Relaxed structures: HgS

In HgS, every Hg atom was replaced by Zn, Cd or Pb. Each began in the structure of HgS, and the atoms and the lattice relaxed within its symmetry.

HgS (P3221), relaxed in rVV10 (VASP):
{"group": "P3_221", "cell": {"a": 4.25, "c": 9.7}, "sites": [["Hg", "3a", 0, 0.281, "1/3"], ["S", "3b", 0, 0.504, "5/6"]]}

HgS (P3221), relaxed in SCAN+rVV10 (VASP):
{"group": "P3_221", "cell": {"a": 4.216, "c": 9.515}, "sites": [["Hg", "3a", 0, 0.2654, "1/3"], ["S", "3b", 0, 0.5183, "5/6"]]}

HgS (P3221), relaxed in rev-vdW-DF2 (CP2K):
{"group": "P3_221", "cell": {"a": 4.194, "c": 9.584}, "sites": [["Hg", "3a", 0, 0.2986, "1/3"], ["S", "3b", 0, 0.4917, "5/6"]]}

ZnS (P6222), relaxed in rVV10 (VASP):
{"group": "P6_222", "cell": {"a": 3.82, "c": 8.796}, "sites": [["S", "3c", 0, 0.5, "2/3"], ["Zn", "3d", 0, 0.5, "1/6"]]}

ZnS (P6222), relaxed in r2SCAN+rVV10 (our DFT code):
{"group": "P6_222", "cell": {"a": 3.746, "c": 8.664}, "sites": [["S", "3c", 0, 0.5, "2/3"], ["Zn", "3d", 0, 0.5, "1/6"]]}

ZnS (P6222), relaxed in SCAN+rVV10 (VASP):
{"group": "P6_222", "cell": {"a": 3.757, "c": 8.609}, "sites": [["S", "3c", 0, 0.5, "2/3"], ["Zn", "3d", 0, 0.5, "1/6"]]}

ZnS (P6222), relaxed in rev-vdW-DF2 (CP2K):
{"group": "P6_222", "cell": {"a": 3.792, "c": 8.737}, "sites": [["S", "3c", 0, 0.5, "2/3"], ["Zn", "3d", 0, 0.5, "1/6"]]}

CdS (P3221), relaxed in rVV10 (VASP):
{"group": "P3_221", "cell": {"a": 4.028, "c": 9.646}, "sites": [["Cd", "3a", 0, 0.3882, "1/3"], ["S", "3b", 0, 0.4426, "5/6"]]}

CdS (P3221), relaxed in SCAN+rVV10 (VASP):
{"group": "P3_221", "cell": {"a": 3.947, "c": 9.514}, "sites": [["Cd", "3a", 0, 0.393, "1/3"], ["S", "3b", 0, 0.4379, "5/6"]]}

CdS (P3221), relaxed in rev-vdW-DF2 (CP2K):
{"group": "P3_221", "cell": {"a": 3.991, "c": 9.581}, "sites": [["Cd", "3a", 0, 0.3827, "1/3"], ["S", "3b", 0, 0.4347, "5/6"]]}

PbS (R-3m), held on the lattice of HgS, relaxed in rVV10 (VASP):
{"group": "R-3m", "cell": {"a": 4.249, "c": 9.701}, "sites": [["Pb", "3a", 0, 0, 0], ["S", "3b", 0, 0, 0.5]]}

PbS (R-3m), held on the lattice of HgS, relaxed in r2SCAN+rVV10 (our DFT code):
{"group": "R-3m", "cell": {"a": 4.161, "c": 9.534}, "sites": [["Pb", "3a", 0, 0, 0], ["S", "3b", 0, 0, 0.5]]}

PbS (R-3m), held on the lattice of HgS, relaxed in SCAN+rVV10 (VASP):
{"group": "R-3m", "cell": {"a": 4.217, "c": 9.518}, "sites": [["Pb", "3a", 0, 0, 0], ["S", "3b", 0, 0, 0.5]]}

PbS (R-3m), held on the lattice of HgS, relaxed in rev-vdW-DF2 (CP2K):
{"group": "R-3m", "cell": {"a": 4.194, "c": 9.583}, "sites": [["Pb", "3a", 0, 0, 0], ["S", "3b", 0, 0, 0.5]]}
